SiGe3S8 (I-42m)

SiGe3S8 was modelled from GeS2 (P42/nmc) by replacing 25% of the Ge by Si in an ordered pattern.

How was it computed?
The geometry is from r2SCAN+D3(BJ) (our DFT code, 500 eV cutoff) under symmetry constraints. Values from the hybrid HSE06+D3(BJ) (our DFT code) and rVV10 (our DFT code) follow a separate relaxation.

Computing times, on virtual CPUs of a shared AMD EPYC server
Method | k-points | One run
r2SCAN+D3(BJ) (our DFT code) | 5×5×5 | 46 s on 1 CPU
rVV10 (our DFT code) | 5×5×5 | 47 s on 1 CPU
GLLB-SC (GPAW) | 5×5×5 | not given
HISS+SOC (our DFT code) | 3×3×3 | 3.4 min on 4 CPUs
HSE06+D3(BJ) (our DFT code) | 3×3×3 | 87 s on 1 CPU
One run is the wall time to compute the 12-atom cell from scratch, at fixed geometry with those k-points, plus any analysis of its bands, orbitals and charges, which differs between methods. Semilocal runs correct the energies, forces and stresses of HSE06+D3(BJ) (our DFT code) for a coarse k-mesh, and a single run's time leaves them out.

The formation energy's elemental references include the S8 molecule. HSE06+D3(BJ) (our DFT code): In tests on layered crystals, this functional made a layer's own lattice about 1% too small, and put the layers about 3% too close. The HSE06+D3(BJ) k-mesh is coarse, which can put its gap about 0.05 eV off.

Where are the atoms?
The crystal is tetragonal, I-42m (No. 121), with a = 4.870 Å, c = 22.102 Å. Its sites are S 8i (0.250, 0.250, 0.3139), 8i (0.241, 0.241, 0.0617); Si 2a (0, 0, 0); Ge 2b (0, 0, 1/2), 4d (0, 1/2, 1/4). Si has 4 S at 2.15 Å; Ge has 4 S at 2.23 to 2.25 Å.

What is known of its stability?
At 0 K, r2SCAN+D3(BJ) finds no imaginary vibration at the zone centre.

What does the calculation predict?
Band gap (eV): r2SCAN+D3(BJ) gives 1.47, HSE06+D3(BJ) gives 2.30, rVV10 gives 0.75
Formation energy (eV/atom): r2SCAN+D3(BJ) gives −0.534, HSE06+D3(BJ) gives −0.572, rVV10 gives −0.484
Volume per atom (Å³): r2SCAN+D3(BJ) gives 21.84, HSE06+D3(BJ) gives 21.09, rVV10 gives 22.38
Bulk modulus (GPa): HSE06+D3(BJ) gives 37, rVV10 gives 35
Harmonic-mean electron mass (m_e): r2SCAN+D3(BJ) gives 0.338, HSE06+D3(BJ) gives 0.333, rVV10 gives 0.251
Harmonic-mean hole mass (m_e): r2SCAN+D3(BJ) gives 1.00, rVV10 gives 1.18

In r2SCAN+D3(BJ) the gap is indirect; the valence edge is mainly S p; the conduction edge is mainly S p and Ge s. GLLB-SC in the program GPAW disagrees on the harmonic-mean hole mass, giving 1.80 m_e.